Crystal record: TiAgInSn (Pmmm)

This crystal was derived from ZrAgInSn (Pmmm) by replacing Zr by Ti.

How was it computed?
We optimised the atoms and lattice with plane-wave r2SCAN in our DFT code, keeping the symmetry. For comparison we relaxed it with PBEsol (our DFT code).

Computing times, on virtual CPUs of a shared AMD EPYC server
Method | k-points | One run
r2SCAN (our DFT code) | 9×9×8 | 46 s on 1 CPU
PBEsol (our DFT code) | 9×9×8 | 28 s on 1 CPU
r2SCAN+SOC (our DFT code) | 9×9×8 | 93 s on 1 CPU
OFR2 (VASP) | 9×9×8 | not given
HSE06 (our DFT code) | 7×7×7 | 68 s on 2 CPUs
PBEsol+DMFT (w2dynamics) | 8×8×8 | not given
One run is the wall time to compute the 4-atom cell from scratch, at fixed geometry with those k-points, plus any analysis of its bands, orbitals and charges, which differs between methods. DMFT's k-points and times are for primitive cells, which can have fewer atoms, and one run covers its bands and all the iterations of its loop.

The plasma energy is the unscreened one, from the bands' slopes on the Fermi surface, which was sampled on a fine grid of its own, and not on the k-mesh. It is not the plasmon's energy, which is shifted by transitions between bands. Among metals that have been measured, Drude fits to optical data mostly come within 10% of such values for simple and noble metals. They are up to about 40% lower for transition metals and their compounds, and lower still for strongly correlated ones. The mean over directions is a root mean square. The resistivity is only the part that phonons cause in a perfect, ordered crystal, by the Boltzmann equation with harmonic phonons and no thermal expansion. In tests, half of 74 compounds measured 1.1 to 2 times r2SCAN's value, or 1.2 to 2.1 times PBEsol's, in part from their defects. A quarter measured more, carbides often several times as much, and a few about a third less than was computed. The mean over directions is the inverse of the mean conductivity, and is near a polycrystal's value.

What does the calculation predict?
Method | Formation energy (eV/atom) | Volume per atom (Å³) | Resistivity from phonons at 300 K (mean over directions), in μΩ cm | Drude plasma energy (mean over directions), in eV
r2SCAN | −0.105 | 19.56 | 20.2 | 4.48
PBEsol | −0.162 | 19.05 | 19.1 | 4.51

It has no band gap in r2SCAN, and the states at the Fermi level are mainly Ti d. It has none in HSE06 either. Dynamical mean-field theory (PBEsol+DMFT in w2dynamics; U = 3.7 eV and J = 0.57 eV on Ti d) describes the paramagnet at 600 K. Such results depend on U and J. The paramagnet is a Fermi liquid. It has a mass enhancement of 1.2 and no large unscreened d moment.

What is known of its stability?
At 0 K, r2SCAN finds no imaginary vibration in a supercell of 108 atoms.

Where are the atoms?
{"space_group": "Pmmm (No. 47)", "abc_angstrom": [4.04, 4.297, 4.508], "angles": [90, 90, 90], "sites": [["Ti", "1a", 0, 0, 0], ["Ag", "1g", 0, 0.5, 0.5], ["In", "1d", 0.5, 0, 0.5], ["Sn", "1f", 0.5, 0.5, 0]]}